Au8In (I4/mmm)

This crystal was built from Cu8In (I4/mmm) by replacing Cu by Au.

r2SCAN: meta-GGA DFT, gave the structure
PBEsol: plane-wave DFT, relaxed for itself
r2SCAN+rVV10+SOC: meta-GGA DFT, relaxed for itself
PET-MAD-S 1.6: machine-learned potential, relaxed for itself

Computing times, on virtual CPUs of a shared AMD EPYC server
Method | k-points | One run
r2SCAN | 9×9×9 | 92 s on 1 CPU
PBEsol | 9×9×9 | 72 s on 1 CPU
r2SCAN+rVV10+SOC | 9×9×9 | 65 s on 4 CPUs
HSE06 | 9×9×9 | 61 s on 16 CPUs
HISS | 9×9×9 | 2.8 min on 16 CPUs
PET-MAD-S 1.6 | n/a | under 1 s on 1 CPU
One run is the wall time to compute the 9-atom cell from scratch, at fixed geometry with those k-points, plus any analysis of its bands, orbitals and charges, which differs between methods.

r2SCAN: This metal's shear constants change too much with the k-mesh or smearing to give. The density of states is a broadened average over interpolated bands, and can be 20% or more from the value at the Fermi level itself.

{"space_group": "I4/mmm (No. 139)", "abc_angstrom": [8.794, 8.794, 4.167], "angles": [90, 90, 90], "sites": [["Au", "8h", 0.3334, 0.3334, 0], ["Au", "8i", 0, 0.3335, 0], ["In", "2a", 0, 0, 0]]}

At 0 K, PBEsol finds no imaginary vibration at the zone centre.

Property | r2SCAN | PBEsol | r2SCAN+rVV10+SOC | PET-MAD-S 1.6
Formation energy (eV/atom) | −0.061 | −0.058 | −0.060 | −0.053
Volume per atom (Å³) | 17.90 | 17.39 | 17.43 | 18.19
Bulk modulus (GPa) | 143 | 160 | n/a | 111
Density of states within 0.4 eV of E_F (states/eV per atom) | 0.30 | 0.32 | 0.31 | n/a

It has no band gap in r2SCAN. It has none in HSE06 or HISS either.